Relaxed structures: MgY3Pd2CuAl2

Films of MgY3Pd2CuAl2 with (010) faces were cut to different thicknesses. Each has the bulk's composition, and bare surfaces. Indices refer to the conventional cell of the ordered crystal (Amm2). On the hexagonal axes of the simpler crystal in which Mg and Al aren't told apart, (010) is of the type {10-10}. The in-plane lattice was held at the bulk's, and all atoms relaxed.

MgY3Pd2CuAl2 (Amm2), relaxed in r2SCAN+rVV10:
{"group": "Amm2", "cell": {"a": 3.971, "b": 12.415, "c": 7.29}, "sites": [["Al", "4e", 0.5, 0.1158, 0.7166], ["Cu", "2a", 0, 0, 0.6105], ["Mg", "2b", 0.5, 0, 0.3605], ["Pd", "4e", 0.5, 0.1722, 0.0937], ["Y", "2a", 0, 0, 0.0027], ["Y", "4d", 0, 0.2102, 0.392]]}

The (010) surface of MgY3Pd2CuAl2 (Amm2), 6.2 Å film, relaxed in r2SCAN:
9
Lattice="7.3171 0 0 0 3.9811 0 0 0 18.1711" pbc="T T F"
Y 0.774 0 6.676
Pd 2.974 1.991 7.104
Al 5.707 1.991 7.65
Y 3.638 0 9.086
Cu 6.564 0 9.086
Mg 1.048 1.991 9.086
Al 5.707 1.991 10.521
Pd 2.974 1.991 11.067
Y 0.774 0 11.495

The (010) surface of MgY3Pd2CuAl2 (Amm2), 6.2 Å film, relaxed in PBEsol:
9
Lattice="7.2346 0 0 0 3.9644 0 0 0 18.1711" pbc="T T F"
Y 0.791 0 6.697
Pd 2.942 1.982 7.116
Al 5.622 1.982 7.642
Y 3.576 0 9.086
Cu 6.496 0 9.086
Mg 1.038 1.982 9.086
Al 5.622 1.982 10.529
Pd 2.942 1.982 11.055
Y 0.791 0 11.474

The (010) surface of MgY3Pd2CuAl2 (Amm2), 6.2 Å film, relaxed in r2SCAN+rVV10:
9
Lattice="7.2915 0 0 0 3.9697 0 0 0 18.1711" pbc="T T F"
Y 0.774 0 6.675
Pd 2.966 1.985 7.107
Al 5.684 1.985 7.649
Y 3.62 0 9.086
Cu 6.542 0 9.086
Mg 1.041 1.985 9.086
Al 5.684 1.985 10.522
Pd 2.966 1.985 11.064
Y 0.774 0 11.496

The (010) surface of MgY3Pd2CuAl2 (Amm2), 12.3 Å film, relaxed in r2SCAN:
18
Lattice="7.3171 0 0 0 3.9811 0 0 0 24.3349" pbc="T T F"
Y 0.712 0 6.652
Pd 2.941 1.991 7.055
Al 5.729 1.991 7.632
Y 3.644 0 8.997
Cu 6.535 0 9.125
Mg 1.036 1.991 9.094
Al 5.735 1.991 10.507
Pd 3.007 1.991 11.167
Y 0.819 0 11.678
Y 4.477 0 12.656
Pd 6.666 1.991 13.168
Al 2.076 1.991 13.828
Cu 2.876 0 15.21
Mg 4.694 1.991 15.241
Y 7.303 0 15.338
Al 2.071 1.991 16.703
Pd 6.6 1.991 17.28
Y 4.371 0 17.683

The (010) surface of MgY3Pd2CuAl2 (Amm2), 12.3 Å film, relaxed in PBEsol:
18
Lattice="7.2346 0 0 0 3.9644 0 0 0 24.3349" pbc="T T F"
Y 0.738 0 6.698
Pd 2.916 1.982 7.107
Al 5.648 1.982 7.642
Y 3.597 0 9.035
Cu 6.462 0 9.143
Mg 1.032 1.982 9.123
Al 5.657 1.982 10.539
Pd 2.97 1.982 11.181
Y 0.799 0 11.674
Y 4.416 0 12.661
Pd 6.588 1.982 13.154
Al 2.039 1.982 13.796
Cu 2.844 0 15.191
Mg 4.649 1.982 15.212
Y 7.215 0 15.3
Al 2.031 1.982 16.693
Pd 6.533 1.982 17.228
Y 4.356 0 17.637

The (010) surface of MgY3Pd2CuAl2 (Amm2), 12.3 Å film, relaxed in r2SCAN+rVV10:
18
Lattice="7.2915 0 0 0 3.9697 0 0 0 24.3349" pbc="T T F"
Y 0.717 0 6.658
Pd 2.937 1.985 7.069
Al 5.705 1.985 7.637
Y 3.628 0 9.01
Cu 6.513 0 9.132
Mg 1.03 1.985 9.1
Al 5.714 1.985 10.513
Pd 2.995 1.985 11.17
Y 0.814 0 11.677
Y 4.46 0 12.658
Pd 6.64 1.985 13.165
Al 2.068 1.985 13.822
Cu 2.867 0 15.203
Mg 4.676 1.985 15.235
Y 7.273 0 15.325
Al 2.06 1.985 16.698
Pd 6.583 1.985 17.266
Y 4.363 0 17.677

The (010) surface of MgY3Pd2CuAl2 (Amm2), 18.5 Å film, relaxed in r2SCAN:
27
Lattice="7.3171 0 0 0 3.9811 0 0 0 30.4988" pbc="T T F"
Y 0.719 0 6.632
Pd 2.938 1.991 7.025
Al 5.735 1.991 7.614
Y 3.643 0 8.971
Cu 6.535 0 9.099
Mg 1.038 1.991 9.069
Al 5.719 1.991 10.482
Pd 2.999 1.991 11.148
Y 0.811 0 11.655
Y 4.447 0 12.637
Pd 6.641 1.991 13.122
Al 2.086 1.991 13.807
Cu 2.846 0 15.249
Y 7.303 0 15.249
Mg 4.679 1.991 15.249
Al 2.086 1.991 16.692
Pd 6.641 1.991 17.376
Y 4.447 0 17.862
Y 0.811 0 18.844
Pd 2.999 1.991 19.35
Al 5.719 1.991 20.016
Cu 6.535 0 21.4
Mg 1.038 1.991 21.429
Y 3.643 0 21.527
Al 5.735 1.991 22.885
Pd 2.938 1.991 23.474
Y 0.719 0 23.867

The (010) surface of MgY3Pd2CuAl2 (Amm2), 18.5 Å film, relaxed in PBEsol:
27
Lattice="7.2346 0 0 0 3.9644 0 0 0 30.4988" pbc="T T F"
Y 0.753 0 6.71
Pd 2.918 1.982 7.111
Al 5.655 1.982 7.654
Y 3.599 0 9.043
Cu 6.465 0 9.148
Mg 1.036 1.982 9.131
Al 5.644 1.982 10.546
Pd 2.964 1.982 11.196
Y 0.792 0 11.684
Y 4.39 0 12.671
Pd 6.562 1.982 13.145
Al 2.044 1.982 13.802
Cu 2.811 0 15.249
Y 7.215 0 15.249
Mg 4.637 1.982 15.249
Al 2.044 1.982 16.697
Pd 6.562 1.982 17.354
Y 4.39 0 17.828
Y 0.792 0 18.815
Pd 2.964 1.982 19.303
Al 5.644 1.982 19.953
Cu 6.465 0 21.351
Mg 1.036 1.982 21.368
Y 3.599 0 21.456
Al 5.655 1.982 22.845
Pd 2.918 1.982 23.387
Y 0.753 0 23.788

The (010) surface of MgY3Pd2CuAl2 (Amm2), 18.5 Å film, relaxed in r2SCAN+rVV10:
27
Lattice="7.2915 0 0 0 3.9697 0 0 0 30.4988" pbc="T T F"
Y 0.723 0 6.647
Pd 2.935 1.985 7.05
Al 5.711 1.985 7.627
Y 3.627 0 8.994
Cu 6.513 0 9.117
Mg 1.033 1.985 9.086
Al 5.699 1.985 10.498
Pd 2.987 1.985 11.162
Y 0.807 0 11.665
Y 4.432 0 12.648
Pd 6.617 1.985 13.131
Al 2.077 1.985 13.809
Cu 2.838 0 15.249
Y 7.274 0 15.249
Mg 4.663 1.985 15.249
Al 2.077 1.985 16.69
Pd 6.617 1.985 17.368
Y 4.432 0 17.851
Y 0.807 0 18.834
Pd 2.987 1.985 19.336
Al 5.699 1.985 20.001
Cu 6.513 0 21.382
Mg 1.033 1.985 21.413
Y 3.627 0 21.504
Al 5.711 1.985 22.871
Pd 2.935 1.985 23.449
Y 0.723 0 23.851
